Hg5SSe2Te2 (R3m)

Hg5SSe2Te2 was modelled from Zn5SSe2Te2 (R3m; itself made from Zn5SSe4 by substitution) by replacing Zn by Hg.

How was it computed?
We optimised the atoms and lattice with plane-wave PBE in Quantum ESPRESSO, keeping the symmetry. For comparison we relaxed it with the machine-learned potential PET-MAD-S 1.6.

Computing times, on virtual CPUs of a shared server
Method | k-points | One run
PBE (Quantum ESPRESSO) | 6×6×6 | 2.2 min on 8 CPUs
PET-MAD-S 1.6 | n/a | under 1 s on 1 CPU
One run is the wall time to compute the 10-atom cell from scratch, at fixed geometry with those k-points, plus any analysis of its bands, orbitals and charges, which differs between methods.

The formation energy's elemental references include the S8 molecule.

Where are the atoms?
The crystal is trigonal, R3m (No. 160, hexagonal axes), with a = 4.509 Å, c = 55.302 Å. Its sites are S 3a (0, 0, 0.0489); Hg 3a (0, 0, 0.0019), 3a (0, 0, 0.3952), 3a (0, 0, 0.8009), 3a (0, 0, 0.1986), 3a (0, 0, 0.6043); Se 3a (0, 0, 0.8495), 3a (0, 0, 0.6528); Te 3a (0, 0, 0.4473), 3a (0, 0, 0.2506).

What does the calculation predict?
Method | Formation energy (eV/atom) | Volume per atom (Å³) | Bulk modulus (GPa)
PBE | −0.140 | 32.45 | n/a
PET-MAD-S 1.6 | −0.209 | 31.28 | 43

It has no band gap in PBE. Local-orbital PBEsol+D3 in the program SIESTA disagrees on the volume per atom, giving 28.78 Å³. mBJ in the program VASP has no result, as it failed a test of convergence.

What is known of its stability?
At 0 K, PET-MAD-S 1.6 finds no imaginary vibration in a supercell of 40 atoms.